VCrMnGe (F-43m)

The starting structure is a calculated one from the Open Quantum Materials Database.

Method
VASP relaxed the cell in PBEsol, with PBE PAW potentials (V_sv, Cr_pv, Mn_pv, Ge_d), a 500 eV cutoff, Gaussian smearing of 0.1 eV. That geometry also served for all-electron LDA (FLEUR). A copy was also relaxed with the machine-learned potential PET-OMat-S.

Computing times, on virtual CPUs of a shared Intel Xeon server
Method | k-points | One run
PBEsol (VASP) | 11×11×11 | not given
LDA (FLEUR) | 11×11×11 | 23 min on 1 CPU
r2SCAN-L (VASP) | 11×11×11 | not given
r2SCAN (VASP) | 11×11×11 | not given
PET-OMat-S | n/a | under 1 s on 1 CPU
PBEsol+DMFT (w2dynamics) | 14×14×14 | not given
One run is the wall time to compute the 4-atom cell from scratch, at fixed geometry with those k-points, plus any analysis of its bands, orbitals and charges, which differs between methods. DMFT's k-points and times are for primitive cells, which can have fewer atoms, and one run covers its bands and all the iterations of its loop.

The formation energy's elemental references include antiferromagnetic fcc Mn. The Fermi velocity is from interpolated bands, which at times puts it 10 to 20% too low. The density of states is a broadened average over interpolated bands, and can be 20% or more from the value at the Fermi level itself. Bulk VCrMnGe was computed with parallel spins. At its relaxed geometry under PBEsol, one antiparallel start ends about 20 meV per magnetic atom higher, and no other order was tried.

Properties
Formation energy (eV/atom): PET-OMat-S gives −0.202
Volume per atom (Å³): PET-OMat-S gives 12.52
Bulk modulus (GPa): PET-OMat-S gives 165
Density of states at E_F (states/eV per atom): LDA gives 1.09
Mean Fermi velocity (10⁵ m/s): LDA gives 2.3

Dynamical mean-field theory (PBEsol+DMFT in w2dynamics; U = 4.5 eV and J = 0.7 eV on Cr d; U = 6 eV and J = 0.76 eV on Mn d; U = 4.9 eV and J = 0.64 eV on V d) describes the paramagnet at 600 K. Such results depend on U and J. The paramagnet is a Fermi liquid. It has a mass enhancement of 1.7 and unscreened d moments of up to 0.7 μB.

Stability
At 0 K, PBEsol finds no imaginary vibration at the zone centre.

Structure
The crystal is cubic (F-43m). Its primitive cell in POSCAR format:
VCrMnGe
1.0
-2.0365 2.88 2.0365
0 0 4.073
2.0365 2.88 2.0365
V Cr Mn Ge
1 1 1 1
Direct
0 0 0
0.75 0.75 0.75
0.25 0.25 0.25
0.5 0.5 0.5